Relaxed structures: YZnGa

In YZnGa, one Zn atom in 8 was replaced by Al, Cu or Au. All runs used one cell of 24 atoms, in which the atoms and the lattice relaxed.

YZnGa (P63mc), relaxed in PBEsol:
{"group": "P6_3mc", "cell": {"a": 4.353, "c": 7.082}, "sites": [["Ga", "2b", "1/3", "2/3", 0.7813], ["Y", "2a", 0, 0, 0.0002], ["Zn", "2b", "1/3", "2/3", 0.2155]]}

YZnGa (P63mc), relaxed in HSE06:
{"group": "P6_3mc", "cell": {"a": 4.416, "c": 7.193}, "sites": [["Ga", "2b", "1/3", "2/3", 0.7838], ["Y", "2a", 0, 0, 0.4997], ["Zn", "2b", "1/3", "2/3", 0.2136]]}

Al substituting for Zn in YZnGa (P63mc), 1 in 8, relaxed in r2SCAN:
24
Lattice="-4.393 -0.0001 -7.1883 4.393 -0.0001 -7.1883 4.393 -7.6076 -0.0001" pbc="T T T"
Y 2.185 -3.8 -10.773
Y 0 -0.011 -10.774
Zn 2.196 -6.341 -9.217
Zn 6.59 -6.341 -9.217
Zn 0 -2.536 -9.218
Zn 4.393 -2.534 -9.243
Ga 4.393 -5.077 -8.805
Ga -2.192 -1.266 -8.774
Ga 2.192 -1.266 -8.774
Ga 0 -5.072 -8.742
Y 4.393 -7.601 -7.19
Y 2.233 -3.79 -7.211
Y 6.553 -3.79 -7.211
Y 4.393 -0.036 -7.206
Al 0 -5.07 -5.575
Zn 4.393 -5.064 -5.642
Zn -2.201 -1.273 -5.643
Zn 2.201 -1.273 -5.643
Ga 2.218 -6.351 -5.168
Ga 6.568 -6.351 -5.168
Ga 0 -2.512 -5.167
Ga 4.393 -2.537 -5.172
Y 4.393 -7.605 -3.578
Y 2.208 -3.8 -3.585

Al substituting for Zn in YZnGa (P63mc), 1 in 8, relaxed in PBEsol:
24
Lattice="-4.3682 -0.0001 -7.0561 4.3682 -0.0001 -7.0561 4.3682 -7.5651 0" pbc="T T T"
Y 2.168 -3.776 -10.576
Y 0 -0.016 -10.576
Zn 4.368 -2.522 -9.067
Zn 2.185 -6.304 -9.043
Zn 6.552 -6.304 -9.043
Zn 0 -2.522 -9.035
Ga 0 -5.044 -8.592
Ga 4.368 -5.048 -8.649
Ga -2.181 -1.259 -8.619
Ga 2.181 -1.259 -8.619
Y 4.368 -7.559 -7.057
Y 2.217 -3.769 -7.078
Y 6.519 -3.769 -7.078
Y 4.368 -0.033 -7.073
Al 0 -5.042 -5.468
Zn 4.368 -5.036 -5.533
Zn -2.189 -1.266 -5.533
Zn 2.189 -1.266 -5.533
Ga 2.208 -6.317 -5.076
Ga 6.529 -6.317 -5.076
Ga 0 -2.494 -5.077
Ga 4.368 -2.523 -5.085
Y 4.368 -7.562 -3.512
Y 2.201 -3.776 -3.519

Al substituting for Zn in YZnGa (P63mc), 1 in 8, relaxed in HSE06:
24
Lattice="-4.4278 0 -7.1667 4.4278 0 -7.1667 4.4278 -7.6686 0" pbc="T T T"
Y 2.203 -3.831 -10.745
Y 0 -0.01 -10.746
Zn 2.215 -6.391 -9.191
Zn 6.64 -6.391 -9.191
Zn 0 -2.555 -9.192
Zn 4.428 -2.557 -9.218
Ga 4.428 -5.116 -8.759
Ga 0 -5.113 -8.712
Ga -2.211 -1.276 -8.742
Ga 2.211 -1.276 -8.742
Y 4.428 -7.666 -7.172
Y 2.246 -3.818 -7.19
Y 6.61 -3.818 -7.19
Y 4.428 -0.035 -7.187
Al 0 -5.111 -5.581
Zn 4.428 -5.104 -5.633
Zn -2.22 -1.283 -5.627
Zn 2.22 -1.283 -5.627
Ga 2.231 -6.398 -5.143
Ga 6.625 -6.398 -5.143
Ga 4.428 -2.558 -5.146
Ga 0 -2.538 -5.144
Y 4.428 -7.665 -3.572
Y 2.225 -3.831 -3.579

Cu substituting for Zn in YZnGa (P63mc), 1 in 8, relaxed in r2SCAN:
24
Lattice="-4.3621 0.0001 -7.2437 4.3621 0.0001 -7.2437 4.3621 -7.5545 0.0001" pbc="T T T"
Y 4.362 -7.521 -10.877
Y 2.214 -3.792 -10.873
Zn 0 -2.517 -9.357
Zn 2.177 -6.299 -9.315
Zn 6.547 -6.299 -9.315
Zn 4.362 -2.512 -9.286
Ga 0 -5.034 -8.843
Ga 4.362 -5.031 -8.785
Ga -2.183 -1.262 -8.809
Ga 2.183 -1.262 -8.809
Y 0 -7.507 -7.218
Y -2.135 -3.798 -7.215
Y 2.135 -3.798 -7.215
Y 0 -0.006 -7.24
Cu 0 -5.036 -5.694
Zn 4.362 -5.042 -5.691
Zn -2.177 -1.255 -5.685
Zn 2.177 -1.255 -5.685
Ga 2.153 -6.279 -5.219
Ga 6.571 -6.279 -5.219
Ga 0 -2.55 -5.22
Ga 4.362 -2.519 -5.184
Y 2.148 -3.792 -3.63
Y 0 -0.004 -3.637

Cu substituting for Zn in YZnGa (P63mc), 1 in 8, relaxed in PBEsol:
24
Lattice="-4.3361 0.0002 -7.1127 4.3361 0.0002 -7.1127 4.3361 -7.5111 0.0002" pbc="T T T"
Y 4.336 -7.479 -10.68
Y 2.2 -3.77 -10.676
Zn 0 -2.502 -9.174
Zn 2.165 -6.263 -9.132
Zn 6.507 -6.263 -9.132
Zn 4.336 -2.498 -9.104
Ga 0 -5.005 -8.697
Ga -2.169 -1.255 -8.663
Ga 2.169 -1.255 -8.663
Ga 4.336 -5.003 -8.634
Y 0 -7.471 -7.09
Y -2.128 -3.773 -7.087
Y 2.128 -3.773 -7.087
Y 0 -0.005 -7.109
Cu 0 -5.007 -5.585
Zn 4.336 -5.013 -5.574
Zn -2.164 -1.248 -5.566
Zn 2.164 -1.248 -5.566
Ga 2.14 -6.242 -5.138
Ga 6.532 -6.242 -5.138
Ga 0 -2.537 -5.138
Ga 4.336 -2.505 -5.105
Y 2.136 -3.77 -3.564
Y 0 -0.004 -3.57

Cu substituting for Zn in YZnGa (P63mc), 1 in 8, relaxed in HSE06:
24
Lattice="-4.3994 0.0001 -7.2308 4.3994 0.0001 -7.2308 4.3994 -7.619 0.0001" pbc="T T T"
Y 4.399 -7.588 -10.862
Y 2.231 -3.822 -10.858
Zn 2.196 -6.353 -9.306
Zn 6.603 -6.353 -9.306
Zn 0 -2.538 -9.341
Zn 4.399 -2.534 -9.274
Ga 0 -5.078 -8.819
Ga 4.399 -5.075 -8.763
Ga -2.202 -1.272 -8.784
Ga 2.202 -1.272 -8.784
Y 0 -7.57 -7.21
Y -2.153 -3.832 -7.207
Y 2.153 -3.832 -7.207
Y 0 -0.005 -7.23
Cu 0 -5.079 -5.688
Zn 4.399 -5.086 -5.681
Zn -2.195 -1.265 -5.678
Zn 2.195 -1.265 -5.678
Ga 2.172 -6.333 -5.2
Ga 6.627 -6.333 -5.2
Ga 0 -2.571 -5.201
Ga 4.399 -2.54 -5.172
Y 2.168 -3.822 -3.627
Y 0 -0.005 -3.633

Au substituting for Zn in YZnGa (P63mc), 1 in 8, relaxed in r2SCAN:
24
Lattice="-4.3865 -0.0001 -7.2495 4.3865 -0.0001 -7.2495 4.3865 -7.597 -0.0001" pbc="T T T"
Y 4.387 -7.593 -14.485
Y 4.387 -7.548 -10.891
Y 2.234 -3.824 -10.889
Zn 0 -2.532 -9.389
Zn 2.187 -6.335 -9.319
Zn 6.586 -6.335 -9.319
Zn 4.387 -2.525 -9.31
Ga 0 -5.062 -8.864
Ga 4.387 -5.067 -8.789
Ga -2.189 -1.266 -8.824
Ga 2.189 -1.266 -8.824
Y -2.18 -3.795 -7.239
Y 2.18 -3.795 -7.239
Y 0 -0.012 -7.245
Au 0 -5.064 -5.706
Zn 4.387 -5.066 -5.702
Zn -2.193 -1.266 -5.683
Zn 2.193 -1.266 -5.683
Ga 2.232 -6.353 -5.202
Ga 6.541 -6.353 -5.202
Ga 0 -2.488 -5.191
Ga 4.387 -2.533 -5.17
Y 4.387 -7.595 -3.609
Y 2.153 -3.824 -3.639

Au substituting for Zn in YZnGa (P63mc), 1 in 8, relaxed in PBEsol:
24
Lattice="-4.3618 0 -7.1135 4.3618 0 -7.1135 4.3618 -7.5552 0" pbc="T T T"
Y 0 -0.005 -14.214
Y 4.362 -7.511 -10.685
Y 2.217 -3.801 -10.683
Zn 0 -2.518 -9.197
Zn 2.176 -6.299 -9.127
Zn 6.547 -6.299 -9.127
Zn 4.362 -2.512 -9.124
Ga 0 -5.034 -8.712
Ga -2.176 -1.259 -8.673
Ga 2.176 -1.259 -8.673
Ga 4.362 -5.04 -8.633
Y -2.176 -3.77 -7.104
Y 2.176 -3.77 -7.104
Y 0 -0.011 -7.109
Au 0 -5.036 -5.593
Zn 4.362 -5.037 -5.582
Zn -2.181 -1.259 -5.562
Zn 2.181 -1.259 -5.562
Ga 2.22 -6.317 -5.119
Ga 6.504 -6.317 -5.119
Ga 0 -2.475 -5.105
Ga 4.362 -2.52 -5.087
Y 2.145 -3.801 -3.569
Y 4.362 -7.552 -3.542

Au substituting for Zn in YZnGa (P63mc), 1 in 8, relaxed in HSE06:
24
Lattice="-4.4209 -0.0002 -7.2336 4.4209 -0.0002 -7.2336 4.4209 -7.6555 -0.0002" pbc="T T T"
Y 4.421 -7.655 -14.455
Y 4.421 -7.603 -10.87
Y 2.253 -3.855 -10.867
Zn 0 -2.551 -9.371
Zn 2.203 -6.384 -9.302
Zn 6.639 -6.384 -9.302
Zn 4.421 -2.543 -9.296
Ga 0 -5.102 -8.826
Ga 4.421 -5.107 -8.762
Ga -2.206 -1.276 -8.797
Ga 2.206 -1.276 -8.797
Y -2.199 -3.823 -7.224
Y 2.199 -3.823 -7.224
Y 0 -0.013 -7.231
Au 0 -5.103 -5.724
Zn 4.421 -5.107 -5.687
Zn -2.208 -1.274 -5.667
Zn 2.208 -1.274 -5.667
Ga 2.238 -6.395 -5.186
Ga 6.604 -6.395 -5.186
Ga 0 -2.521 -5.175
Ga 4.421 -2.553 -5.15
Y 4.421 -7.653 -3.612
Y 2.167 -3.855 -3.634
